Relaxed structures from a DFT study of interstitial Ni in ZnO (P63mc)

They can include metastable forms and reference structures, such as a clean host or a free molecule. Learned potentials proposed many of the starting structures, and made any amorphous part.

A periodic cell (NiO70Zn70), relaxed in r2SCAN:
141
Lattice="9.7064 5.604 -5.2116 3.2355 11.208 5.2116 11.3242 -2.802 5.2116" pbc="T T T"
O 11.258 4.375 -3.367
Ni 10.254 5.917 -3.379
O 9.423 7.56 -3.361
O 7.985 4.61 -3.267
Zn 9.589 3.641 -2.564
Zn 6.388 3.688 -2.619
Zn 7.95 6.484 -2.566
Zn 11.847 6.841 -2.209
O 1.66 0.96 -0.741
O 12.933 3.767 -0.655
O 9.729 9.317 -0.655
O 6.464 3.731 -0.641
O 9.695 3.725 -0.602
O 16.161 3.74 -0.642
O 8.072 6.534 -0.602
O 14.591 6.557 -0.626
O 12.974 9.359 -0.625
O 11.321 12.126 -0.641
O 11.442 6.608 -0.374
Zn 9.704 1.845 0.001
Zn 3.228 1.863 -0.001
Zn 6.478 1.868 -0.013
Zn 12.948 1.894 -0.033
Zn 17.799 4.646 -0.006
Zn 4.857 4.676 -0.013
Zn 8.074 4.662 0.011
Zn 11.311 4.665 0.005
Zn 14.554 4.683 -0.007
Zn 6.45 7.482 0
Zn 9.693 7.465 0.005
Zn 16.229 7.478 0.002
Zn 8.115 10.267 -0.033
Zn 11.333 10.264 -0.007
Zn 14.591 10.315 0.002
Zn 12.924 13.092 -0.004
Zn 13.102 7.565 0.169
O 12.95 1.882 1.945
O 8.104 10.274 1.945
O 4.849 -0.921 1.974
O 6.568 1.889 1.961
O 9.732 1.869 1.969
O 16.135 1.865 1.958
O 3.497 2.02 1.96
O 1.627 4.662 1.974
O 4.921 4.744 1.961
O 8.101 4.678 1.98
O 11.317 4.671 1.983
O 14.527 4.684 1.966
O 17.718 4.662 1.966
O 6.484 7.495 1.969
O 9.702 7.467 1.983
O 16.196 7.477 1.975
O 19.416 7.483 1.96
O 11.32 10.238 1.967
O 14.573 10.288 1.975
O 17.797 10.275 1.957
O 9.683 13.041 1.958
O 12.896 13.012 1.967
O 16.189 13.073 1.962
O 12.994 7.502 2.099
Zn 5.011 0.927 2.61
Zn 8.147 0.916 2.609
Zn 11.349 0.94 2.575
Zn 14.535 0.92 2.6
Zn 6.488 3.746 2.597
Zn 9.706 3.732 2.601
Zn 12.928 3.737 2.605
Zn 16.117 3.722 2.598
Zn 3.309 3.877 2.61
Zn 8.083 6.54 2.602
Zn 11.338 6.547 2.584
Zn 14.612 6.525 2.644
Zn 17.818 6.525 2.58
Zn 21.029 6.54 2.584
Zn 4.867 6.598 2.61
Zn 9.7 9.328 2.605
Zn 16.187 9.345 2.594
Zn 19.412 9.344 2.577
Zn 6.488 9.359 2.575
Zn 12.957 9.392 2.644
Zn 8.065 12.128 2.6
Zn 11.282 12.095 2.599
Zn 17.799 12.138 2.579
Zn 14.56 12.168 2.582
Zn 16.177 14.942 2.585
O 9.675 -1.889 4.517
O 11.341 0.944 4.546
O 3.201 9.323 4.515
O 6.487 9.349 4.546
O 8.111 0.917 4.582
O 14.566 0.937 4.576
O 6.475 3.738 4.577
O 9.707 3.73 4.576
O 12.943 3.733 4.579
O 16.17 3.739 4.571
O 8.082 6.542 4.577
O 11.324 6.538 4.568
O 14.581 6.535 4.608
O 17.815 6.536 4.56
O 4.85 6.566 4.583
O 9.703 9.342 4.58
O 16.188 9.346 4.57
O 19.42 9.329 4.552
O 12.95 9.36 4.608
O 8.094 12.146 4.576
O 11.324 12.134 4.572
O 21.011 12.13 4.557
O 14.567 12.16 4.561
O 17.789 12.153 4.554
Zn 11.319 -0.948 5.086
Zn 4.838 10.278 5.085
Zn 9.726 1.86 5.197
Zn 12.947 1.864 5.203
Zn 8.096 4.674 5.191
Zn 11.323 4.672 5.193
Zn 14.557 4.665 5.21
Zn 6.473 7.494 5.2
Zn 9.707 7.469 5.193
Zn 12.945 7.474 5.178
Zn 16.208 7.48 5.189
Zn 8.087 10.28 5.203
Zn 11.318 10.274 5.211
Zn 14.582 10.296 5.189
Zn 17.817 10.286 5.167
Zn 21.03 10.267 5.193
Zn 19.406 13.079 5.193
Zn 22.637 13.069 5.179
O 17.811 10.283 7.139
O 11.323 4.668 7.168
O 14.55 4.66 7.18
O 9.704 7.472 7.168
O 12.925 7.464 7.152
O 16.18 7.463 7.161
O 11.31 10.271 7.18
O 14.553 10.282 7.162
Zn 16.188 9.347 7.719
Zn 12.929 3.741 7.807
Zn 11.316 6.534 7.795
Zn 14.543 6.541 7.761
Zn 9.703 9.326 7.806
Zn 12.936 9.325 7.763

A periodic cell (NiO70Zn70, charge +1, atomic moments summing to 1 μB), relaxed in r2SCAN:
141
Lattice="9.7064 5.604 -5.2116 3.2355 11.208 5.2116 11.3242 -2.802 5.2116" pbc="T T T"
O 11.346 4.642 -3.232
O 8.117 4.68 -3.213
O 9.705 7.45 -3.212
Zn 6.502 3.743 -2.594
Zn 9.723 3.725 -2.595
Zn 8.089 6.539 -2.567
Zn 11.328 6.516 -2.607
O 9.736 9.327 -0.652
O 1.581 0.968 -0.601
O 6.487 3.721 -0.625
O 9.716 3.734 -0.621
O 16.182 3.74 -0.595
O 12.948 3.756 -0.568
O 8.072 6.547 -0.57
O 11.328 6.528 -0.633
O 14.562 6.528 -0.627
O 12.953 9.331 -0.632
O 11.278 12.133 -0.632
Zn 4.845 4.619 -0.058
Zn 8.138 10.281 -0.067
Zn 3.229 1.862 -0.005
Zn 6.477 1.859 0.014
Zn 9.691 1.872 0.025
Zn 12.93 1.872 0.004
Zn 8.095 4.648 -0.01
Zn 11.32 4.675 0.022
Zn 14.572 4.676 0.037
Zn 17.796 4.678 0.046
Zn 6.456 7.478 0.022
Zn 9.731 7.475 -0.018
Zn 12.946 7.465 -0.013
Zn 16.166 7.462 0.012
Zn 11.345 10.267 -0.004
Zn 14.561 10.303 -0.014
Zn 12.871 13.08 0.006
O 4.846 4.579 1.921
O 8.173 10.332 1.913
O 4.856 -0.947 1.972
O 3.233 1.835 1.974
O 6.475 1.853 1.99
O 9.684 1.873 1.999
O 12.925 1.871 1.99
O 1.634 4.665 1.969
O 8.075 4.661 1.972
O 11.3 4.682 1.997
O 14.56 4.674 2.013
O 17.791 4.67 2.028
O 19.416 7.444 1.994
O 9.714 7.489 1.964
O 12.931 7.477 1.963
O 16.187 7.488 1.995
O 11.341 10.281 1.971
O 14.554 10.278 1.956
O 17.825 10.273 2.017
O 9.723 13.094 1.988
O 12.955 13.069 1.97
O 16.192 1.883 2.064
O 6.413 7.515 2.103
Zn 4.667 6.427 2.369
Zn 6.48 9.568 2.363
O 16.226 13.039 2.367
Zn 8.12 6.525 2.48
Zn 4.859 0.922 2.602
Zn 8.082 0.919 2.629
Zn 11.308 0.948 2.618
Zn 14.543 0.934 2.592
Zn 3.221 3.69 2.611
Zn 6.468 3.71 2.61
Zn 9.697 3.733 2.616
Zn 12.922 3.738 2.591
Zn 11.329 6.546 2.609
Zn 17.79 6.54 2.636
Zn 21.055 6.52 2.586
Zn 14.548 6.557 2.579
Zn 12.946 9.336 2.6
Zn 19.437 9.304 2.605
Zn 9.733 9.353 2.603
Zn 16.172 9.364 2.604
Zn 11.328 12.141 2.608
Zn 8.12 12.172 2.645
Zn 16.169 3.753 2.661
Zn 14.518 12.106 2.659
Zn 16.196 14.986 2.671
Zn 18.016 12.029 2.911
Zn 6.091 7.699 4.212
O 4.658 6.483 4.388
O 6.433 9.544 4.388
O 8.105 6.528 4.503
O 9.693 -1.859 4.605
O 8.078 0.929 4.607
O 11.307 0.947 4.598
O 14.537 0.923 4.571
O 6.455 3.727 4.585
O 9.686 3.737 4.596
O 12.908 3.733 4.568
O 11.313 6.546 4.589
O 17.788 6.545 4.635
O 14.535 6.556 4.551
O 3.242 9.34 4.582
O 12.934 9.345 4.577
O 9.706 9.35 4.578
O 16.164 9.382 4.577
O 19.4 9.352 4.579
O 8.095 12.14 4.609
O 11.325 12.145 4.581
O 14.536 12.139 4.632
O 21.047 12.152 4.61
O 16.165 3.74 4.655
O 17.85 12.125 4.8
Zn 11.297 -0.908 5.234
Zn 9.694 1.863 5.223
Zn 12.936 1.869 5.201
Zn 8.069 4.603 5.236
Zn 11.308 4.674 5.21
Zn 14.503 4.697 5.155
Zn 9.754 7.517 5.244
Zn 12.936 7.485 5.216
Zn 16.13 7.509 5.151
Zn 4.824 10.323 5.23
Zn 8.078 10.258 5.211
Zn 11.328 10.286 5.214
Zn 14.537 10.276 5.243
Zn 21.009 10.28 5.233
Zn 22.662 13.095 5.231
Zn 17.788 10.213 5.3
Zn 19.48 13.116 5.313
Ni 7.266 6.998 6.031
O 14.473 4.713 7.13
O 16.103 7.532 7.126
O 11.309 4.676 7.186
O 9.739 7.458 7.241
O 12.941 7.497 7.191
O 11.307 10.272 7.19
O 14.53 10.291 7.212
O 17.789 10.244 7.258
Zn 12.907 3.723 7.822
Zn 11.374 6.529 7.841
Zn 14.546 6.555 7.818
Zn 9.705 9.342 7.847
Zn 12.92 9.356 7.842
Zn 16.134 9.369 7.859

A periodic cell (NiO70Zn70, charge +1, atomic moments summing to 1 μB), relaxed in r2SCAN:
141
Lattice="9.7064 5.604 -5.2116 3.2355 11.208 5.2116 11.3242 -2.802 5.2116" pbc="T T T"
O 11.275 4.439 -3.351
Ni 10.324 5.957 -3.351
O 9.489 7.543 -3.347
O 8.042 4.643 -3.245
Zn 9.59 3.588 -2.565
Zn 6.413 3.703 -2.618
Zn 7.906 6.511 -2.564
Zn 11.9 6.876 -2.077
O 1.617 0.933 -0.655
O 6.471 3.736 -0.644
O 9.701 3.733 -0.621
O 16.145 3.741 -0.639
O 12.922 3.759 -0.643
O 8.084 6.535 -0.62
O 14.559 6.555 -0.624
O 9.715 9.314 -0.642
O 12.955 9.333 -0.624
O 11.31 12.113 -0.639
O 11.409 6.589 -0.321
Zn 3.226 1.862 -0.012
Zn 6.474 1.872 -0.013
Zn 9.696 1.851 0.005
Zn 12.944 1.881 -0.006
Zn 4.859 4.67 -0.013
Zn 8.077 4.663 0.011
Zn 14.545 4.68 0.007
Zn 17.77 4.661 -0.02
Zn 6.452 7.471 0.006
Zn 16.209 7.474 0.006
Zn 8.099 10.271 -0.004
Zn 11.324 10.259 0.009
Zn 14.577 10.3 0.006
Zn 12.922 13.059 -0.02
Zn 11.311 4.634 0.05
Zn 9.668 7.481 0.052
Zn 13.107 7.569 0.227
O 4.836 -0.923 1.98
O 6.544 1.89 1.962
O 9.717 1.878 1.97
O 12.949 1.881 1.967
O 16.152 1.867 1.965
O 3.436 1.985 1.965
O 1.619 4.65 1.98
O 4.91 4.722 1.961
O 8.099 4.676 1.975
O 11.314 4.662 2.012
O 14.523 4.687 1.976
O 17.711 4.682 1.96
O 6.485 7.476 1.97
O 9.694 7.468 2.014
O 16.176 7.476 1.979
O 19.401 7.479 1.978
O 11.32 10.233 1.978
O 8.103 10.274 1.968
O 14.563 10.269 1.979
O 17.782 10.266 1.98
O 12.91 12.995 1.96
O 9.693 13.055 1.965
O 16.178 13.061 1.978
O 12.978 7.493 2.137
Zn 5.001 0.923 2.609
Zn 8.13 0.925 2.607
Zn 14.545 0.93 2.606
Zn 11.333 0.956 2.576
Zn 6.49 3.746 2.605
Zn 9.696 3.734 2.62
Zn 12.931 3.735 2.626
Zn 16.115 3.726 2.601
Zn 3.301 3.871 2.609
Zn 8.081 6.529 2.621
Zn 11.32 6.536 2.612
Zn 17.791 6.544 2.607
Zn 4.866 6.578 2.606
Zn 21.014 6.567 2.606
Zn 6.494 9.337 2.575
Zn 9.699 9.331 2.627
Zn 16.175 9.338 2.623
Zn 19.4 9.346 2.606
Zn 8.077 12.133 2.607
Zn 11.283 12.093 2.602
Zn 14.564 12.133 2.607
Zn 17.795 12.126 2.606
Zn 16.194 14.915 2.605
Zn 14.605 6.521 2.67
Zn 12.95 9.387 2.671
O 9.664 -1.887 4.541
O 3.197 9.311 4.54
O 8.096 0.927 4.581
O 14.559 0.93 4.588
O 11.322 0.969 4.556
O 6.462 3.731 4.581
O 9.695 3.736 4.591
O 12.939 3.732 4.597
O 16.173 3.732 4.573
O 4.851 6.548 4.581
O 8.083 6.527 4.591
O 11.32 6.535 4.593
O 14.579 6.53 4.632
O 17.804 6.532 4.584
O 6.5 9.32 4.556
O 9.701 9.339 4.598
O 16.178 9.341 4.601
O 19.408 9.33 4.581
O 12.945 9.36 4.633
O 8.085 12.143 4.588
O 11.319 12.139 4.573
O 17.784 12.144 4.581
O 21.012 12.132 4.572
O 14.559 12.152 4.584
Zn 11.275 -0.902 5.04
Zn 4.855 10.214 5.038
Zn 9.699 1.877 5.217
Zn 12.945 1.867 5.209
Zn 8.079 4.664 5.217
Zn 11.315 4.669 5.208
Zn 14.558 4.657 5.219
Zn 6.475 7.46 5.216
Zn 9.701 7.463 5.208
Zn 12.941 7.471 5.195
Zn 16.197 7.476 5.225
Zn 8.088 10.277 5.209
Zn 11.312 10.278 5.22
Zn 14.573 10.289 5.226
Zn 17.803 10.28 5.211
Zn 21.026 10.265 5.196
Zn 19.402 13.079 5.196
Zn 22.63 13.065 5.184
O 14.55 4.648 7.191
O 11.312 4.661 7.185
O 9.693 7.467 7.186
O 12.924 7.462 7.171
O 16.178 7.461 7.207
O 11.3 10.277 7.191
O 14.55 10.281 7.208
O 17.795 10.275 7.187
Zn 12.923 3.734 7.806
Zn 11.311 6.53 7.802
Zn 14.533 6.523 7.772
Zn 9.695 9.325 7.806
Zn 12.916 9.324 7.773
Zn 16.178 9.341 7.779

A periodic cell (NiO36Zn36, charge +1, atomic moments summing to 1 μB), relaxed in r2SCAN:
73
Lattice="9.7064 0 0 4.8532 8.406 0 0 0 10.4233" pbc="T T T"
Zn 3.278 1.923 0.037
Zn 9.72 1.914 0.02
Zn 12.92 7.487 0.001
Zn 6.428 1.914 0.055
Zn 4.853 4.634 0.072
Zn 6.521 7.526 0.059
O 11.309 4.668 1.947
O 9.681 7.492 1.944
O 3.244 1.901 1.989
O 6.439 1.895 2.001
O 9.703 1.896 1.977
O 4.842 4.673 2.012
O 8.08 4.683 1.956
O 6.476 7.5 2.008
O 12.915 7.487 1.971
Zn 11.285 6.534 2.546
Zn 4.835 0.933 2.618
Zn 1.619 0.974 2.584
Zn 8.076 0.963 2.551
Zn 3.209 3.76 2.624
Zn 6.472 3.759 2.624
Zn 9.693 3.759 2.606
Zn 8.089 6.54 2.599
Zn 4.842 6.557 2.556
O 8.074 0.982 4.521
O 11.253 6.523 4.515
O 4.834 6.564 4.535
O 4.85 0.944 4.583
O 1.636 0.98 4.554
O 3.227 3.771 4.591
O 6.461 3.764 4.59
O 9.694 3.751 4.58
O 8.081 6.541 4.572
Zn 12.854 7.482 5.013
Zn 9.705 1.883 5.147
Zn 6.477 7.503 5.096
Zn 3.248 1.901 5.189
Zn 6.467 1.889 5.174
Zn 4.846 4.714 5.174
Zn 8.082 4.683 5.196
Zn 11.308 4.686 5.196
Zn 9.686 7.489 5.198
Ni 14.391 8.198 6.903
O 12.686 7.589 7.039
O 9.743 1.816 7.183
O 3.283 1.939 7.163
O 6.414 1.926 7.15
O 4.87 4.673 7.161
O 8.087 4.675 7.179
O 11.314 4.678 7.174
O 9.668 7.494 7.17
O 6.523 7.569 7.152
Zn 4.842 0.938 7.798
Zn 6.482 3.742 7.816
Zn 9.706 3.735 7.781
Zn 3.231 3.783 7.809
Zn 8.113 6.53 7.804
Zn 11.248 6.524 7.814
Zn 1.773 1.054 7.929
Zn 7.896 1.087 7.978
Zn 5.08 6.293 8.075
O 9.703 3.75 9.747
O 4.855 0.961 9.772
O 3.243 3.772 9.777
O 6.468 3.762 9.784
O 8.075 6.559 9.768
O 11.319 6.556 9.775
O 1.645 0.979 9.85
O 8.07 0.976 9.875
O 4.881 6.545 9.93
Zn 8.101 4.689 10.412
Zn 11.317 4.683 10.407
Zn 9.7 7.5 10.404

A periodic cell (NiO36Zn36, charge +2, net moment 2 μB), relaxed in HSE06:
73
Lattice="9.7064 0 0 4.8532 8.406 0 0 0 10.4233" pbc="T T T"
Zn 3.254 1.86 0.016
Zn 6.485 1.853 0.018
Zn 8.077 4.646 0.012
Zn 11.349 4.645 0.012
Zn 4.867 4.662 0.018
Zn 9.714 7.479 0.011
Ni 4.843 8.383 0.88
O 9.711 1.742 1.907
O 6.38 7.514 1.906
O 13.034 7.506 1.91
O 3.249 1.857 1.983
O 6.469 1.856 1.985
O 4.859 4.646 1.985
O 8.089 4.652 1.978
O 11.329 4.65 1.978
O 9.709 7.457 1.978
Zn 4.858 0.927 2.632
Zn 3.248 3.715 2.633
Zn 6.465 3.712 2.636
Zn 9.707 3.704 2.595
Zn 8.078 6.527 2.594
Zn 11.334 6.525 2.598
Zn 1.71 0.969 2.731
Zn 8.001 0.964 2.736
Zn 4.854 6.419 2.735
O 4.864 0.941 4.596
O 3.262 3.717 4.597
O 6.463 3.715 4.6
O 9.714 3.696 4.551
O 8.072 6.54 4.551
O 11.356 6.54 4.555
O 1.629 0.925 4.654
O 8.096 0.921 4.655
O 4.862 6.526 4.655
Zn 8.091 4.655 5.154
Zn 11.339 4.653 5.153
Zn 9.713 7.47 5.153
Zn 3.263 1.867 5.267
Zn 6.467 1.865 5.271
Zn 9.716 1.861 5.271
Zn 4.864 4.643 5.273
Zn 6.484 7.46 5.271
Zn 12.947 7.457 5.277
O 8.076 4.645 7.127
O 11.347 4.642 7.126
O 9.71 7.478 7.126
O 3.234 1.849 7.246
O 6.492 1.845 7.251
O 9.714 1.857 7.259
O 4.861 4.672 7.252
O 6.482 7.457 7.259
O 12.943 7.453 7.267
Zn 9.71 3.771 7.72
Zn 8.138 6.496 7.72
Zn 11.28 6.494 7.715
Zn 1.625 0.92 7.843
Zn 4.861 0.908 7.826
Zn 8.101 0.918 7.849
Zn 3.234 3.727 7.827
Zn 6.485 3.725 7.828
Zn 4.862 6.528 7.849
O 9.711 3.856 9.709
O 8.211 6.455 9.71
O 11.212 6.455 9.706
O 4.867 0.921 9.813
O 3.247 3.728 9.815
O 6.478 3.719 9.815
O 1.552 0.877 9.905
O 8.189 0.868 9.915
O 4.862 6.63 9.915
Zn 12.728 7.33 10.241
Zn 9.728 2.107 10.257
Zn 6.705 7.346 10.255

A periodic cell (NiO36Zn36, charge +1, net moment 1 μB), relaxed in HSE06:
73
Lattice="9.7064 0 0 4.8532 8.406 0 0 0 10.4233" pbc="T T T"
Ni 0.625 0.351 1.785
O 9.515 1.927 1.834
O 6.428 7.258 1.827
O 3.366 1.94 1.941
O 6.459 1.884 1.94
O 4.864 4.644 1.94
O 8.087 4.664 1.949
O 11.306 4.642 1.962
O 12.892 7.44 1.963
O 9.676 7.466 1.962
Zn 4.928 0.908 2.58
Zn 7.954 0.902 2.637
Zn 6.478 3.736 2.58
Zn 9.684 3.738 2.586
Zn 3.252 3.809 2.58
Zn 4.76 6.43 2.637
Zn 8.083 6.511 2.585
Zn 11.268 6.502 2.587
Zn 2.161 1.249 3.137
O 4.838 0.937 4.561
O 8.078 0.924 4.583
O 3.232 3.719 4.562
O 6.464 3.73 4.554
O 9.706 3.71 4.552
O 4.842 6.532 4.582
O 8.067 6.548 4.551
O 11.3 6.522 4.554
O 1.683 0.971 4.875
Zn 6.466 1.877 5.202
Zn 9.657 1.879 5.247
Zn 4.86 4.659 5.201
Zn 8.085 4.666 5.162
Zn 11.318 4.66 5.192
Zn 6.457 7.423 5.246
Zn 9.696 7.469 5.191
Zn 12.909 7.452 5.189
Zn 3.385 1.953 5.401
O 8.074 4.659 7.128
O 12.913 7.454 7.149
O 6.448 1.863 7.163
O 9.675 1.866 7.21
O 4.841 4.648 7.162
O 11.324 4.661 7.159
O 6.455 7.441 7.21
O 9.702 7.473 7.158
O 3.267 1.884 7.305
Zn 1.611 0.927 7.753
Zn 8.05 0.905 7.775
Zn 6.467 3.73 7.792
Zn 9.692 3.756 7.77
Zn 4.81 6.514 7.772
Zn 8.103 6.511 7.768
Zn 11.305 6.523 7.803
Zn 4.88 0.903 7.862
Zn 3.224 3.771 7.862
O 1.599 0.921 9.744
O 8.047 0.907 9.743
O 9.699 3.77 9.74
O 4.809 6.511 9.74
O 8.118 6.511 9.738
O 4.846 0.92 9.822
O 3.221 3.733 9.822
O 6.471 3.734 9.766
O 11.31 6.528 9.776
Zn 9.652 1.905 10.211
Zn 6.477 7.402 10.205
Zn 3.209 1.851 10.371
Zn 6.466 1.874 10.387
Zn 4.857 4.66 10.387
Zn 8.081 4.664 10.398
Zn 11.311 4.67 10.402
Zn 9.702 7.458 10.402
Zn 12.923 7.459 10.389

A periodic cell (NiO36Zn36), relaxed in HSE06:
73
Lattice="9.7064 0 0 4.8532 8.406 0 0 0 10.4233" pbc="T T T"
Ni 0.567 0.315 1.773
O 9.462 1.933 1.814
O 6.407 7.204 1.803
O 6.474 1.87 1.962
O 3.41 1.966 1.965
O 11.29 4.62 1.966
O 4.859 4.664 1.962
O 8.087 4.664 1.954
O 12.814 7.395 1.953
O 9.65 7.463 1.966
Zn 4.934 0.904 2.591
Zn 8.002 0.864 2.634
Zn 6.472 3.733 2.571
Zn 9.67 3.699 2.579
Zn 3.252 3.816 2.592
Zn 4.751 6.489 2.634
Zn 8.042 6.519 2.578
Zn 11.223 6.476 2.595
Zn 2.082 1.201 3.035
O 4.863 0.929 4.573
O 8.072 0.915 4.6
O 3.238 3.744 4.574
O 6.467 3.731 4.557
O 9.702 3.708 4.557
O 4.832 6.53 4.599
O 8.065 6.544 4.555
O 11.282 6.511 4.568
O 1.722 0.994 4.865
Zn 6.478 1.88 5.208
Zn 9.679 1.857 5.209
Zn 11.312 4.65 5.204
Zn 4.869 4.666 5.208
Zn 8.086 4.666 5.166
Zn 12.899 7.445 5.189
Zn 6.45 7.452 5.206
Zn 9.685 7.469 5.203
Zn 3.393 1.956 5.358
O 8.077 4.66 7.135
O 6.458 1.87 7.173
O 9.68 1.868 7.178
O 4.851 4.654 7.172
O 11.325 4.658 7.171
O 6.46 7.446 7.175
O 9.7 7.476 7.17
O 12.907 7.45 7.151
O 3.292 1.899 7.274
Zn 1.629 0.938 7.707
Zn 8.068 0.908 7.771
Zn 6.471 3.733 7.812
Zn 9.692 3.74 7.777
Zn 4.822 6.529 7.768
Zn 8.088 6.52 7.774
Zn 11.302 6.522 7.813
Zn 4.882 0.913 7.868
Zn 3.233 3.769 7.867
O 8.059 0.908 9.728
O 1.649 0.951 9.672
O 9.701 3.757 9.74
O 4.816 6.522 9.724
O 8.107 6.52 9.736
O 4.862 0.928 9.827
O 3.236 3.745 9.826
O 6.471 3.735 9.783
O 11.305 6.526 9.778
Zn 9.7 1.871 10.257
Zn 6.472 7.461 10.251
Zn 3.22 1.858 10.409
Zn 6.493 1.869 10.414
Zn 4.865 4.688 10.413
Zn 8.091 4.671 10.405
Zn 11.311 4.664 10.407
Zn 9.696 7.461 10.406
Zn 12.933 7.465 10.398

A periodic cell (NiO36Zn36, charge +4), relaxed in HSE06:
73
Lattice="9.7064 0 0 4.8532 8.406 0 0 0 10.4233" pbc="T T T"
Zn 8.064 4.652 0.014
Zn 11.355 4.652 0.011
Zn 9.709 7.5 0.006
Zn 3.266 1.888 0.067
Zn 6.448 1.888 0.069
Zn 4.856 4.654 0.061
Ni 9.702 0.019 0.771
O 9.712 1.575 1.808
O 6.198 7.64 1.799
O 13.21 7.633 1.798
O 3.242 1.865 2.012
O 6.471 1.866 2.013
O 8.084 4.648 1.984
O 11.335 4.647 1.982
O 4.856 4.674 2.006
O 9.709 7.478 1.98
Zn 9.71 3.782 2.624
Zn 4.856 0.955 2.673
Zn 3.268 3.719 2.672
Zn 6.444 3.721 2.673
Zn 8.203 6.459 2.655
Zn 11.22 6.461 2.651
Zn 1.717 0.987 2.771
Zn 7.996 0.987 2.77
Zn 4.854 6.434 2.763
O 9.71 3.694 4.542
O 4.858 0.955 4.623
O 3.265 3.724 4.622
O 6.451 3.725 4.623
O 8.066 6.55 4.556
O 11.354 6.55 4.554
O 1.623 0.933 4.683
O 8.091 0.932 4.683
O 4.856 6.539 4.672
Zn 8.075 4.65 5.178
Zn 11.348 4.65 5.176
Zn 9.711 7.497 5.189
Zn 3.262 1.881 5.302
Zn 6.454 1.881 5.302
Zn 9.711 1.87 5.295
Zn 4.858 4.654 5.309
Zn 6.478 7.465 5.292
Zn 12.943 7.465 5.293
O 8.062 4.653 7.134
O 11.35 4.652 7.132
O 9.706 7.498 7.142
O 3.219 1.857 7.294
O 6.488 1.857 7.295
O 9.708 1.877 7.306
O 4.854 4.699 7.301
O 6.479 7.464 7.296
O 12.934 7.463 7.298
Zn 9.706 3.814 7.704
Zn 8.149 6.497 7.711
Zn 11.262 6.496 7.709
Zn 1.616 0.924 7.793
Zn 4.853 0.921 7.845
Zn 8.093 0.925 7.788
Zn 3.229 3.741 7.841
Zn 6.477 3.74 7.843
Zn 4.854 6.551 7.827
O 9.708 3.924 9.699
O 8.244 6.444 9.703
O 11.172 6.444 9.701
O 4.857 0.942 9.839
O 3.248 3.734 9.835
O 6.464 3.734 9.837
O 1.423 0.821 10.029
O 8.291 0.82 10.025
O 4.855 6.779 10.023
Zn 9.71 2.18 10.159
Zn 6.756 7.319 10.227
Zn 12.662 7.32 10.218

A periodic cell (NiO36Zn36, charge +4), relaxed in DD-RSH-CAM:
73
Lattice="9.7064 0 0 4.8532 8.406 0 0 0 10.4233" pbc="T T T"
Zn 8.069 4.654 0.013
Zn 11.349 4.652 0.011
Zn 9.707 7.493 0.007
Zn 3.263 1.888 0.074
Zn 6.442 1.89 0.077
Zn 4.855 4.657 0.064
Ni 0.009 0.006 0.769
O 9.706 1.536 1.791
O 6.176 7.646 1.781
O 13.239 7.647 1.774
O 3.239 1.863 2.019
O 6.472 1.865 2.02
O 4.855 4.673 2.01
O 8.082 4.654 1.986
O 11.335 4.655 1.984
O 9.71 7.477 1.983
Zn 9.709 3.818 2.64
Zn 4.854 0.952 2.672
Zn 3.264 3.72 2.669
Zn 6.445 3.722 2.671
Zn 8.2 6.464 2.658
Zn 11.226 6.469 2.652
Zn 1.709 0.982 2.76
Zn 8 0.982 2.764
Zn 4.856 6.437 2.755
O 4.857 0.952 4.624
O 3.263 3.725 4.62
O 6.452 3.726 4.623
O 9.711 3.697 4.556
O 8.068 6.551 4.562
O 11.355 6.551 4.557
O 1.622 0.932 4.676
O 8.093 0.933 4.681
O 4.857 6.54 4.669
Zn 8.071 4.652 5.185
Zn 11.352 4.653 5.183
Zn 9.713 7.496 5.193
Zn 3.261 1.881 5.295
Zn 6.452 1.882 5.296
Zn 9.713 1.871 5.295
Zn 4.857 4.654 5.302
Zn 6.478 7.465 5.29
Zn 12.944 7.464 5.289
O 8.064 4.653 7.14
O 11.35 4.652 7.137
O 9.706 7.499 7.147
O 3.221 1.858 7.29
O 6.488 1.858 7.293
O 9.707 1.881 7.315
O 4.854 4.698 7.296
O 6.483 7.463 7.298
O 12.931 7.462 7.3
Zn 9.707 3.82 7.712
Zn 8.153 6.496 7.717
Zn 11.259 6.494 7.714
Zn 1.619 0.924 7.78
Zn 4.853 0.925 7.848
Zn 8.091 0.924 7.775
Zn 3.232 3.74 7.843
Zn 6.475 3.741 7.845
Zn 4.854 6.55 7.818
O 9.707 3.914 9.707
O 8.241 6.445 9.709
O 11.171 6.443 9.706
O 4.855 0.941 9.846
O 3.247 3.733 9.84
O 6.465 3.733 9.843
O 1.402 0.806 10.038
O 4.851 6.802 10.041
O 8.318 0.8 10.052
Zn 9.711 2.165 10.134
Zn 6.745 7.32 10.204
Zn 12.667 7.319 10.191
